Relaxed structures: MoPd12Sn3

In MoPd12Sn3, one Sn atom in 6 (site 1 of 2) was replaced by Ga, Sb or Pb. All runs used one cell of 32 atoms, in which the atoms and the lattice relaxed.

MoPd12Sn3 (P4/mmm), spin-polarized, relaxed in r2SCAN+rVV10:
{"group": "P4/mmm", "cell": {"a": 3.958, "c": 15.869}, "sites": [["Mo", "1a", 0, 0, 0], ["Pd", "1c", 0.5, 0.5, 0], ["Pd", "1d", 0.5, 0.5, 0.5], ["Pd", "2h", 0.5, 0.5, 0.2456], ["Pd", "4i", 0, 0.5, 0.1188], ["Pd", "4i", 0, 0.5, 0.3735], ["Sn", "1b", 0, 0, 0.5], ["Sn", "2g", 0, 0, 0.25]]}

Ga substituting for Sn (site 1 of 2) in MoPd12Sn3 (P4/mmm), 1 in 6, spin-polarized, relaxed in r2SCAN:
{"group": "I4/mmm", "cell": {"a": 5.604, "c": 31.755}, "sites": [["Ga", "2b", 0, 0, 0.5], ["Mo", "4e", 0, 0, 0.2503], ["Pd", "4c", 0, 0.5, 0], ["Pd", "4d", 0, 0.5, 0.25], ["Pd", "8g", 0, 0.5, 0.1267], ["Pd", "16m", 0.2474, 0.2474, 0.4381], ["Pd", "16m", 0.2495, 0.2495, 0.1904], ["Sn", "2a", 0, 0, 0], ["Sn", "4e", 0, 0, 0.1226], ["Sn", "4e", 0, 0, 0.3761]]}

Ga substituting for Sn (site 1 of 2) in MoPd12Sn3 (P4/mmm), 1 in 6, spin-polarized, relaxed in PBEsol:
{"group": "I4/mmm", "cell": {"a": 5.563, "c": 31.552}, "sites": [["Ga", "2b", 0, 0, 0.5], ["Mo", "4e", 0, 0, 0.2502], ["Pd", "4c", 0, 0.5, 0], ["Pd", "4d", 0, 0.5, 0.25], ["Pd", "8g", 0, 0.5, 0.1269], ["Pd", "16m", 0.2474, 0.2474, 0.438], ["Pd", "16m", 0.2496, 0.2496, 0.1907], ["Sn", "2a", 0, 0, 0], ["Sn", "4e", 0, 0, 0.1227], ["Sn", "4e", 0, 0, 0.3761]]}

Ga substituting for Sn (site 1 of 2) in MoPd12Sn3 (P4/mmm), 1 in 6, spin-polarized, relaxed in r2SCAN+rVV10:
{"group": "I4/mmm", "cell": {"a": 5.581, "c": 31.607}, "sites": [["Ga", "2b", 0, 0, 0.5], ["Mo", "4e", 0, 0, 0.2503], ["Pd", "4c", 0, 0.5, 0], ["Pd", "4d", 0, 0.5, 0.25], ["Pd", "8g", 0, 0.5, 0.1267], ["Pd", "16m", 0.2473, 0.2473, 0.4381], ["Pd", "16m", 0.2495, 0.2495, 0.1903], ["Sn", "2a", 0, 0, 0], ["Sn", "4e", 0, 0, 0.1226], ["Sn", "4e", 0, 0, 0.376]]}

Sb substituting for Sn (site 1 of 2) in MoPd12Sn3 (P4/mmm), 1 in 6, spin-polarized, relaxed in r2SCAN:
{"group": "I4/mmm", "cell": {"a": 5.624, "c": 31.919}, "sites": [["Mo", "4e", 0, 0, 0.25], ["Pd", "4c", 0, 0.5, 0], ["Pd", "4d", 0, 0.5, 0.25], ["Pd", "8g", 0, 0.5, 0.1269], ["Pd", "16m", 0.2495, 0.2495, 0.0633], ["Pd", "16m", 0.2499, 0.2499, 0.1906], ["Sb", "2b", 0, 0, 0.5], ["Sn", "2a", 0, 0, 0], ["Sn", "4e", 0, 0, 0.1257], ["Sn", "4e", 0, 0, 0.3744]]}

Sb substituting for Sn (site 1 of 2) in MoPd12Sn3 (P4/mmm), 1 in 6, spin-polarized, relaxed in PBEsol:
{"group": "I4/mmm", "cell": {"a": 5.579, "c": 31.73}, "sites": [["Mo", "4e", 0, 0, 0.25], ["Pd", "4c", 0, 0.5, 0], ["Pd", "4d", 0, 0.5, 0.25], ["Pd", "8g", 0, 0.5, 0.1272], ["Pd", "16m", 0.2497, 0.2497, 0.0633], ["Pd", "16m", 0.2499, 0.2499, 0.1911], ["Sb", "2b", 0, 0, 0.5], ["Sn", "2a", 0, 0, 0], ["Sn", "4e", 0, 0, 0.1256], ["Sn", "4e", 0, 0, 0.3745]]}

Sb substituting for Sn (site 1 of 2) in MoPd12Sn3 (P4/mmm), 1 in 6, spin-polarized, relaxed in r2SCAN+rVV10:
{"group": "I4/mmm", "cell": {"a": 5.599, "c": 31.775}, "sites": [["Mo", "4e", 0, 0, 0.25], ["Pd", "4c", 0, 0.5, 0], ["Pd", "4d", 0, 0.5, 0.25], ["Pd", "8g", 0, 0.5, 0.1269], ["Pd", "16m", 0.2496, 0.2496, 0.0633], ["Pd", "16m", 0.2499, 0.2499, 0.1905], ["Sb", "2b", 0, 0, 0.5], ["Sn", "2a", 0, 0, 0], ["Sn", "4e", 0, 0, 0.1257], ["Sn", "4e", 0, 0, 0.3744]]}

Pb substituting for Sn (site 1 of 2) in MoPd12Sn3 (P4/mmm), 1 in 6, spin-polarized, relaxed in r2SCAN:
{"group": "I4/mmm", "cell": {"a": 5.634, "c": 31.956}, "sites": [["Mo", "4e", 0, 0, 0.2499], ["Pb", "2b", 0, 0, 0.5], ["Pd", "4c", 0, 0.5, 0], ["Pd", "4d", 0, 0.5, 0.25], ["Pd", "8g", 0, 0.5, 0.1278], ["Pd", "16m", 0.2478, 0.2478, 0.0644], ["Pd", "16m", 0.2498, 0.2498, 0.309], ["Sn", "2a", 0, 0, 0], ["Sn", "4e", 0, 0, 0.126], ["Sn", "4e", 0, 0, 0.3748]]}

Pb substituting for Sn (site 1 of 2) in MoPd12Sn3 (P4/mmm), 1 in 6, spin-polarized, relaxed in PBEsol:
{"group": "I4/mmm", "cell": {"a": 5.59, "c": 31.756}, "sites": [["Mo", "4e", 0, 0, 0.2499], ["Pb", "2b", 0, 0, 0.5], ["Pd", "4c", 0, 0.5, 0], ["Pd", "4d", 0, 0.5, 0.25], ["Pd", "8g", 0, 0.5, 0.128], ["Pd", "16m", 0.248, 0.248, 0.0643], ["Pd", "16m", 0.2498, 0.2498, 0.3087], ["Sn", "2a", 0, 0, 0], ["Sn", "4e", 0, 0, 0.1258], ["Sn", "4e", 0, 0, 0.3749]]}

Pb substituting for Sn (site 1 of 2) in MoPd12Sn3 (P4/mmm), 1 in 6, spin-polarized, relaxed in r2SCAN+rVV10:
{"group": "I4/mmm", "cell": {"a": 5.61, "c": 31.805}, "sites": [["Mo", "4e", 0, 0, 0.2499], ["Pb", "2b", 0, 0, 0.5], ["Pd", "4c", 0, 0.5, 0], ["Pd", "4d", 0, 0.5, 0.25], ["Pd", "8g", 0, 0.5, 0.1277], ["Pd", "16m", 0.2479, 0.2479, 0.0643], ["Pd", "16m", 0.2498, 0.2498, 0.3091], ["Sn", "2a", 0, 0, 0], ["Sn", "4e", 0, 0, 0.126], ["Sn", "4e", 0, 0, 0.3748]]}
